Relaxed structures: In3Ga2AlSb6

In In3Ga2AlSb6, one Ga atom in 4 was replaced by Mg, Ge or Pb. All runs used one cell of 24 atoms, in which the atoms and the lattice relaxed.

In3Ga2AlSb6 (P2), relaxed in HSE06:
{"group": "P2", "cell": {"a": 6.339, "b": 6.369, "c": 10.017, "beta": 108.45}, "sites": [["Al", "1a", 0, 0.0001, 0], ["Ga", "2e", 0.3331, 0, 0.6662], ["In", "1c", 0.5, 0.5, 0], ["In", "2e", 0.1667, 0.5, 0.3335], ["Sb", "1b", 0, 0.2333, 0.5], ["Sb", "1d", 0.5, 0.7667, 0.5], ["Sb", "2e", 0.167, 0.7665, 0.833], ["Sb", "2e", 0.334, 0.2336, 0.167]]}

Mg substituting for Ga in In3Ga2AlSb6 (P2), 1 in 4, relaxed in r2SCAN:
24
Lattice="6.3548 -0.0015 6.3461 -6.3713 0.0025 6.3626 3.1845 -9.6115 -0.0049" pbc="T T T"
Sb 1.544 -7.945 1.464
Sb 1.524 -1.51 1.496
In 0.024 -9.595 3.166
In 6.335 -9.595 3.177
In 3.204 -6.421 3.181
In 0 -3.152 3.177
Sb 4.759 -1.613 4.85
Sb -1.554 -1.539 4.848
Sb -1.587 -8.005 4.866
Sb 4.774 -8.007 4.899
Sb 1.586 -4.804 4.857
Ga 6.31 -6.372 6.331
Ga 3.175 -3.211 6.347
Al 0.035 -0.031 6.34
Al 9.491 -9.566 6.353
Ga 0.044 -6.45 6.368
Mg -3.19 -3.187 6.374
Sb 1.618 -8.067 7.823
Sb -1.535 -4.905 7.844
Sb 4.755 -4.786 7.847
Sb 1.599 -1.633 7.855
In 3.149 -6.418 9.518
In -0.013 -3.251 9.532
Sb 1.533 -4.877 11.209

Mg substituting for Ga in In3Ga2AlSb6 (P2), 1 in 4, relaxed in PBEsol:
24
Lattice="6.343 -0.0021 6.3143 -6.351 0.0023 6.3222 3.1768 -9.5474 -0.0021" pbc="T T T"
Sb 1.538 -7.883 1.457
Sb 1.517 -1.496 1.489
In 0.026 -9.529 3.145
In 6.323 -9.533 3.165
In 3.2 -6.379 3.163
In 0.001 -3.134 3.161
Sb -1.577 -7.949 4.836
Sb 1.586 -4.773 4.829
Sb 4.751 -1.607 4.821
Sb -1.551 -1.527 4.818
Sb 4.766 -7.952 4.872
Al 9.466 -9.498 6.32
Ga 0.054 -6.412 6.332
Ga 6.295 -6.327 6.298
Mg -3.176 -3.167 6.343
Ga 3.171 -3.191 6.314
Al 0.044 -0.035 6.306
Sb 1.62 -8.018 7.782
Sb -1.523 -4.872 7.795
Sb 4.746 -4.754 7.81
Sb 1.601 -1.625 7.817
In 3.144 -6.378 9.469
In -0.006 -3.239 9.478
Sb 1.541 -4.84 11.151

Mg substituting for Ga in In3Ga2AlSb6 (P2), 1 in 4, relaxed in HSE06:
24
Lattice="6.3468 -0.0092 6.3573 -6.3594 0.0077 6.37 3.1893 -9.6038 -0.0021" pbc="T T T"
Sb 1.555 -7.941 1.469
Sb 1.523 -1.513 1.498
In 0.034 -9.587 3.175
In 6.337 -9.594 3.187
In 3.207 -6.417 3.189
In 0.004 -3.148 3.186
Sb -1.578 -7.998 4.87
Sb 4.775 -8.005 4.905
Sb 1.59 -4.802 4.86
Sb 4.759 -1.618 4.856
Sb -1.549 -1.536 4.852
Ga 6.312 -6.374 6.346
Al 9.49 -9.566 6.368
Ga 0.049 -6.44 6.378
Mg -3.178 -3.181 6.386
Ga 3.174 -3.212 6.359
Al 0.034 -0.032 6.352
Sb 1.624 -8.06 7.837
Sb -1.527 -4.896 7.858
Sb 4.756 -4.787 7.863
Sb 1.596 -1.631 7.866
In 3.152 -6.414 9.537
In -0.007 -3.25 9.548
Sb 1.542 -4.871 11.222

Ge substituting for Ga in In3Ga2AlSb6 (P2), 1 in 4, relaxed in r2SCAN:
24
Lattice="6.3723 -0.0062 6.3852 -6.3918 0.0067 6.4046 3.2007 -9.5327 -0.0052" pbc="T T T"
Sb 1.582 -7.923 1.49
Sb 1.542 -1.576 1.529
In 3.186 -6.355 3.195
In -0.004 -3.229 3.198
In 3.184 -0.003 3.203
Sb -1.592 -7.947 4.918
Sb 4.798 -7.931 4.895
Sb 1.601 -4.776 4.913
Sb -1.548 -1.56 4.852
Sb 4.77 -1.601 4.9
Al 3.213 -9.523 6.391
Al 9.547 -9.526 6.385
Ga 0.014 -6.369 6.391
Ga 6.369 -6.347 6.392
Ga 3.183 -3.182 6.393
Ge -3.188 -3.141 6.395
Sb 1.591 -7.96 7.888
Sb -1.578 -4.784 7.891
Sb 4.764 -4.777 7.869
Sb 1.595 -1.596 7.877
In 6.366 -9.524 9.575
In 3.193 -6.371 9.587
In -0.012 -3.154 9.59
Sb 1.572 -4.778 11.277

Ge substituting for Ga in In3Ga2AlSb6 (P2), 1 in 4, relaxed in PBEsol:
24
Lattice="6.3506 -0.0139 6.3727 -6.353 0.0132 6.3752 3.1962 -9.4782 -0.0001" pbc="T T T"
Sb 1.597 -7.886 1.492
Sb 1.565 -1.575 1.512
In 6.379 -9.483 3.197
In 3.183 -6.319 3.194
In 0.004 -3.208 3.187
Sb -1.558 -1.559 4.848
Sb -1.567 -7.885 4.899
Sb 4.784 -7.899 4.883
Sb 1.606 -4.742 4.897
Sb 4.755 -1.593 4.893
Al 3.202 -9.471 6.386
Al 9.533 -9.484 6.373
Ga 0.029 -6.321 6.369
Ga 6.356 -6.333 6.383
Ga 3.182 -3.168 6.378
Ge -3.169 -3.147 6.369
Sb 4.763 -4.754 7.84
Sb 1.603 -1.584 7.848
Sb 1.599 -7.896 7.868
Sb -1.552 -4.746 7.869
In 6.353 -9.473 9.558
In 3.204 -6.328 9.561
In 0.004 -3.121 9.56
Sb 1.569 -4.756 11.233

Ge substituting for Ga in In3Ga2AlSb6 (P2), 1 in 4, relaxed in HSE06:
24
Lattice="6.3706 -0.0074 6.375 -6.3712 0.0068 6.3755 3.1961 -9.548 0.0003" pbc="T T T"
Sb 1.586 -7.932 1.485
Sb 1.547 -1.566 1.516
In 0.008 -9.53 3.185
In 6.38 -9.546 3.192
In 3.195 -6.372 3.19
In -0.001 -3.212 3.19
Sb 4.789 -7.958 4.886
Sb -1.583 -7.949 4.892
Sb 1.606 -4.778 4.889
Sb -1.554 -1.564 4.852
Sb 4.769 -1.597 4.887
Al 9.543 -9.538 6.377
Ga 0.033 -6.382 6.376
Ga 6.355 -6.366 6.379
Ge -3.181 -3.172 6.375
Ga 3.188 -3.188 6.381
Al 0.022 -0.006 6.375
Sb 1.615 -7.978 7.861
Sb -1.545 -4.797 7.878
Sb 4.77 -4.778 7.861
Sb 1.608 -1.596 7.863
In 3.191 -6.374 9.562
In 0.006 -3.162 9.565
Sb 1.563 -4.795 11.241

Pb substituting for Ga in In3Ga2AlSb6 (P2), 1 in 4, relaxed in r2SCAN:
24
Lattice="6.4238 -0.0093 6.4254 -6.4267 0.0121 6.4282 3.2287 -9.6283 -0.0028" pbc="T T T"
Sb 1.562 -7.936 1.471
Sb 1.41 -1.437 1.662
In 3.222 -6.466 3.241
In -0.001 -3.296 3.221
In 6.437 -9.599 3.264
Sb -1.432 -1.438 4.746
Sb -1.59 -8.029 4.936
Sb 1.634 -4.837 4.94
Sb 4.811 -1.626 4.924
Sb 4.851 -8 4.97
Al 9.568 -9.576 6.426
Ga 0.074 -6.487 6.423
Ga 6.386 -6.379 6.423
Ga 3.214 -3.214 6.427
Pb -3.195 -3.115 6.443
Al 0.073 -0.006 6.427
Sb 1.643 -8.103 7.908
Sb 4.791 -4.816 7.918
Sb 1.622 -1.635 7.928
Sb -1.471 -4.965 8.006
In 6.421 -9.582 9.583
In 3.227 -6.484 9.605
In 0.002 -3.209 9.638
Sb 1.53 -4.923 11.246

Pb substituting for Ga in In3Ga2AlSb6 (P2), 1 in 4, relaxed in PBEsol:
24
Lattice="6.3963 -0.0157 6.3942 -6.3972 0.0193 6.3951 3.2247 -9.5793 -0.0029" pbc="T T T"
Sb 1.561 -7.895 1.465
Sb 1.403 -1.439 1.658
In 3.215 -6.435 3.223
In 0.003 -3.298 3.206
In 6.417 -9.558 3.251
Sb -1.416 -1.425 4.706
Sb -1.572 -7.985 4.916
Sb 4.844 -7.955 4.941
Sb 1.637 -4.817 4.918
Sb 4.792 -1.624 4.898
Al 9.534 -9.536 6.399
Ga 0.08 -6.448 6.394
Ga 6.374 -6.342 6.393
Ga 3.204 -3.198 6.398
Pb -3.17 -3.077 6.405
Al 0.074 -0.002 6.398
Sb 1.639 -8.06 7.871
Sb 4.769 -4.801 7.877
Sb 1.616 -1.629 7.888
Sb -1.468 -4.927 7.956
In 6.397 -9.536 9.537
In 3.222 -6.459 9.562
In 0.005 -3.192 9.59
Sb 1.543 -4.887 11.187

Pb substituting for Ga in In3Ga2AlSb6 (P2), 1 in 4, relaxed in HSE06:
24
Lattice="6.4173 -0.0162 6.4097 -6.4068 0.0145 6.3991 3.229 -9.6505 0.0039" pbc="T T T"
Sb 1.579 -7.955 1.471
Sb 1.446 -1.436 1.611
In 6.428 -9.611 3.248
In 3.233 -6.482 3.241
In 0.004 -3.24 3.207
Sb -1.487 -1.471 4.776
Sb -1.578 -8.022 4.909
Sb 1.634 -4.83 4.903
Sb 4.8 -1.61 4.907
Sb 4.824 -8.05 4.961
Al 9.574 -9.595 6.41
Ga 0.106 -6.5 6.406
Ga 6.365 -6.421 6.411
Pb -3.191 -3.22 6.435
Ga 3.223 -3.228 6.409
Al 0.063 -0.043 6.406
Sb 1.673 -8.127 7.879
Sb 4.807 -4.818 7.907
Sb 1.642 -1.632 7.905
Sb -1.406 -4.988 8.021
In 6.435 -9.602 9.572
In 3.229 -6.485 9.569
In 0.024 -3.182 9.616
Sb 1.496 -4.956 11.184
